Relaxed structures: Pd2OCl2

The amount of N in Pd2OCl2 was varied, by putting it in place of one O atom in cells of 40 and 20 atoms. In each cell the atoms and the lattice relaxed.

Pd2OCl2 (I41/amd), relaxed in LDA (Quantum ESPRESSO):
{"group": "I4_1/amd", "origin": 2, "cell": {"a": 6.277, "c": 9.649}, "sites": [["Cl", "8e", 0, 0.25, 0.0749], ["O", "4b", 0, 0.25, 0.375], ["Pd", "8d", 0, 0, 0.5]]}

Pd2OCl2 (I41/amd), relaxed in r2SCAN+D3(BJ) (our DFT code):
{"group": "I4_1/amd", "origin": 2, "cell": {"a": 6.336, "c": 9.793}, "sites": [["Cl", "8e", 0, 0.25, 0.0741], ["O", "4b", 0, 0.25, 0.375], ["Pd", "8d", 0, 0, 0.5]]}

Pd2OCl2 (I41/amd), relaxed in HSE06 (our DFT code):
{"group": "I4_1/amd", "origin": 2, "cell": {"a": 6.377, "c": 9.927}, "sites": [["Cl", "8e", 0, 0.25, 0.0801], ["O", "4b", 0, 0.25, 0.375], ["Pd", "8d", 0, 0, 0.5]]}

N substituting for O in Pd2OCl2 (I41/amd), 12.5% N, spin-polarized, relaxed in r2SCAN (our DFT code):
{"group": "I-42m", "cell": {"a": 9.035, "c": 19.588}, "sites": [["Cl", "4e", 0, 0, 0.1493], ["Cl", "4e", 0, 0, 0.3496], ["Cl", "8h", 0, 0.5, 0.1], ["Cl", "8i", 0.247, 0.247, 0.474], ["Cl", "8i", 0.249, 0.249, 0.7746], ["N", "2a", 0, 0, 0], ["O", "2b", 0, 0, 0.5], ["O", "4d", 0, 0.5, 0.25], ["O", "8i", 0.2493, 0.2493, 0.6247], ["Pd", "8i", 0.1216, 0.1216, 0.0583], ["Pd", "8i", 0.1246, 0.1246, 0.5627], ["Pd", "16j", 0.124, 0.3736, 0.6873]]}

N substituting for O in Pd2OCl2 (I41/amd), 12.5% N, spin-polarized, relaxed in PBEsol (our DFT code):
{"group": "I-42m", "cell": {"a": 8.988, "c": 19.452}, "sites": [["Cl", "4e", 0, 0, 0.1499], ["Cl", "4e", 0, 0, 0.3503], ["Cl", "8h", 0, 0.5, 0.1009], ["Cl", "8i", 0.2476, 0.2476, 0.4753], ["Cl", "8i", 0.2492, 0.2492, 0.7739], ["N", "2a", 0, 0, 0], ["O", "2b", 0, 0, 0.5], ["O", "4d", 0, 0.5, 0.25], ["O", "8i", 0.2492, 0.2492, 0.6248], ["Pd", "8i", 0.1209, 0.1209, 0.059], ["Pd", "8i", 0.1247, 0.1247, 0.5628], ["Pd", "16j", 0.1238, 0.3734, 0.6873]]}

N substituting for O in Pd2OCl2 (I41/amd), 12.5% N, spin-polarized, relaxed in r2SCAN+D3(BJ) (our DFT code):
{"group": "I-42m", "cell": {"a": 8.993, "c": 19.41}, "sites": [["Cl", "4e", 0, 0, 0.1505], ["Cl", "4e", 0, 0, 0.3483], ["Cl", "8h", 0, 0.5, 0.0988], ["Cl", "8i", 0.2469, 0.2469, 0.4728], ["Cl", "8i", 0.249, 0.249, 0.7759], ["N", "2a", 0, 0, 0], ["O", "2b", 0, 0, 0.5], ["O", "4d", 0, 0.5, 0.25], ["O", "8i", 0.2494, 0.2494, 0.6247], ["Pd", "8i", 0.1218, 0.1218, 0.0583], ["Pd", "8i", 0.1246, 0.1246, 0.5627], ["Pd", "16j", 0.1241, 0.3737, 0.6873]]}

N substituting for O in Pd2OCl2 (I41/amd), 12.5% N, spin-polarized, relaxed in HSE06 (our DFT code):
{"group": "I-42m", "cell": {"a": 9.052, "c": 19.66}, "sites": [["Cl", "4e", 0, 0, 0.1442], ["Cl", "4e", 0, 0, 0.3515], ["Cl", "8h", 0, 0.5, 0.1015], ["Cl", "8i", 0.2462, 0.2462, 0.4746], ["Cl", "8i", 0.2486, 0.2486, 0.7727], ["N", "2a", 0, 0, 0], ["O", "2b", 0, 0, 0.5], ["O", "4d", 0, 0.5, 0.25], ["O", "8i", 0.2495, 0.2495, 0.6243], ["Pd", "8i", 0.1236, 0.1236, 0.0568], ["Pd", "8i", 0.1246, 0.1246, 0.5624], ["Pd", "16j", 0.1244, 0.3742, 0.6871]]}

N substituting for O in Pd2OCl2 (I41/amd), 25% N, spin-polarized, relaxed in r2SCAN (our DFT code):
{"group": "P-4m2", "cell": {"a": 6.406, "c": 9.711}, "sites": [["Cl", "2e", 0, 0, 0.3016], ["Cl", "2f", 0.5, 0.5, 0.2009], ["Cl", "2g", 0, 0.5, 0.0495], ["Cl", "2g", 0, 0.5, 0.4423], ["N", "1c", 0.5, 0.5, 0.5], ["O", "1a", 0, 0, 0], ["O", "2g", 0, 0.5, 0.7481], ["Pd", "4j", 0, 0.2507, 0.8738], ["Pd", "4k", 0.2561, 0.5, 0.6161]]}

N substituting for O in Pd2OCl2 (I41/amd), 25% N, spin-polarized, relaxed in PBEsol (our DFT code) (doubtful):
{"group": "P-4m2", "cell": {"a": 6.378, "c": 9.606}, "sites": [["Cl", "2e", 0, 0, 0.3001], ["Cl", "2f", 0.5, 0.5, 0.2002], ["Cl", "2g", 0, 0.5, 0.049], ["Cl", "2g", 0, 0.5, 0.444], ["N", "1c", 0.5, 0.5, 0.5], ["O", "1a", 0, 0, 0], ["O", "2g", 0, 0.5, 0.7484], ["Pd", "4j", 0, 0.2507, 0.8741], ["Pd", "4k", 0.2566, 0.5, 0.617]]}

N substituting for O in Pd2OCl2 (I41/amd), 25% N, spin-polarized, relaxed in LDA (Quantum ESPRESSO) (doubtful):
{"group": "P-4m2", "cell": {"a": 6.332, "c": 9.426}, "sites": [["Cl", "2e", 0, 0, 0.3034], ["Cl", "2f", 0.5, 0.5, 0.1963], ["Cl", "2g", 0, 0.5, 0.0526], ["Cl", "2g", 0, 0.5, 0.4414], ["N", "1c", 0.5, 0.5, 0.5], ["O", "1a", 0, 0, 0], ["O", "2g", 0, 0.5, 0.7487], ["Pd", "4j", 0, 0.2507, 0.8743], ["Pd", "4k", 0.256, 0.5, 0.6178]]}

N substituting for O in Pd2OCl2 (I41/amd), 25% N, spin-polarized, relaxed in r2SCAN+D3(BJ) (our DFT code):
{"group": "P-4m2", "cell": {"a": 6.378, "c": 9.619}, "sites": [["Cl", "2e", 0, 0, 0.3041], ["Cl", "2f", 0.5, 0.5, 0.1982], ["Cl", "2g", 0, 0.5, 0.0521], ["Cl", "2g", 0, 0.5, 0.44], ["N", "1c", 0.5, 0.5, 0.5], ["O", "1a", 0, 0, 0], ["O", "2g", 0, 0.5, 0.7482], ["Pd", "4j", 0, 0.2506, 0.8738], ["Pd", "4k", 0.2559, 0.5, 0.6163]]}

N substituting for O in Pd2OCl2 (I41/amd), 25% N, spin-polarized, relaxed in HSE06 (our DFT code):
{"group": "P-4m2", "cell": {"a": 6.43, "c": 9.712}, "sites": [["Cl", "2e", 0, 0, 0.2997], ["Cl", "2f", 0.5, 0.5, 0.2095], ["Cl", "2g", 0, 0.5, 0.0462], ["Cl", "2g", 0, 0.5, 0.4426], ["N", "1c", 0.5, 0.5, 0.5], ["O", "1a", 0, 0, 0], ["O", "2g", 0, 0.5, 0.7469], ["Pd", "4j", 0, 0.2505, 0.8732], ["Pd", "4k", 0.2533, 0.5, 0.6135]]}
